Relaxed structures: TaNb2P3

Films of TaNb2P3 with (010) faces were cut to different thicknesses. Each has the bulk's composition, and bare surfaces. Indices refer to the conventional cell of the ordered crystal (Cc). On the tetragonal axes of the simpler crystal in which Nb and Ta aren't told apart, (010) is of the type {110}. The in-plane lattice was held at the bulk's, and all atoms relaxed.

The (010) surface of TaNb2P3 (Cc), 7.0 Å film, relaxed in PBEsol (VASP):
12
Lattice="6.1083 -0.0003 0 -1.8004 4.3311 0 0 0 18.8664" pbc="T T F"
P 1.833 0.633 6.379
Ta 1.68 3.117 6.748
P 4.016 2.696 7.507
Nb -0.337 0.882 7.703
Nb 2.678 0.872 8.853
P 0.922 2.635 8.935
P 4.877 0.469 9.932
Nb 4.832 3.038 10.013
Nb 1.817 3.048 11.163
P 1.862 0.531 11.36
Ta 5.634 0.951 12.119
P 3.987 2.798 12.487

The (010) surface of TaNb2P3 (Cc), 14.1 Å film, relaxed in PBEsol (VASP):
24
Lattice="6.1083 -0.0003 0 -1.8004 4.3311 0 0 0 25.9037" pbc="T T F"
P 1.78 0.606 6.397
Ta 1.682 3.11 6.733
P 4.015 2.722 7.527
Nb -0.354 0.901 7.739
Nb 2.699 0.884 8.813
P 0.937 2.655 8.926
P 4.871 0.538 10.027
Nb 4.822 3.054 9.984
P 1.82 0.543 11.186
Nb 1.791 3.072 11.216
P 3.993 2.698 12.348
Ta -0.365 0.888 12.374
Ta 2.69 0.888 13.529
P 0.939 2.698 13.556
P 4.874 0.543 14.718
Nb -1.263 3.072 14.688
P 1.817 0.538 15.876
Nb 1.768 3.054 15.92
P 3.991 2.655 16.978
Nb -0.355 0.884 17.091
Nb 2.7 0.901 18.165
P 0.961 2.722 18.377
Ta 4.736 3.109 19.171
P 4.834 0.606 19.506

The (010) surface of TaNb2P3 (Cc), 21.1 Å film, relaxed in PBEsol (VASP):
36
Lattice="6.1083 -0.0003 0 -1.8004 4.3311 0 0 0 32.9411" pbc="T T F"
P 1.771 0.603 6.401
Ta 1.672 3.107 6.732
P 4.007 2.728 7.527
Nb -0.362 0.908 7.739
Nb 2.693 0.887 8.813
P 0.932 2.659 8.926
P 4.866 0.542 10.027
Nb 4.816 3.058 9.986
P 1.817 0.545 11.186
Nb 1.787 3.074 11.217
Ta -0.369 0.893 12.37
P 3.991 2.703 12.358
Ta 2.69 0.889 13.532
P 0.926 2.7 13.548
P 4.881 0.545 14.713
Nb -1.267 3.07 14.711
P 1.838 0.539 15.884
Nb 1.796 3.057 15.884
Nb -0.358 0.891 17.057
P 3.992 2.705 17.057
Nb 2.688 0.904 18.23
P 0.927 2.711 18.228
P 4.88 0.535 19.393
Ta -1.265 3.055 19.409
P 1.837 0.537 20.584
Ta 1.785 3.058 20.571
Nb -0.367 0.908 21.724
P 3.971 2.711 21.755
P 0.911 2.708 22.914
Nb 2.662 0.893 22.955
P 4.886 0.493 24.015
Nb -1.261 3.053 24.128
Nb 1.792 3.073 25.202
P 1.853 0.563 25.414
Ta 5.627 0.941 26.209
P 3.925 2.768 26.54
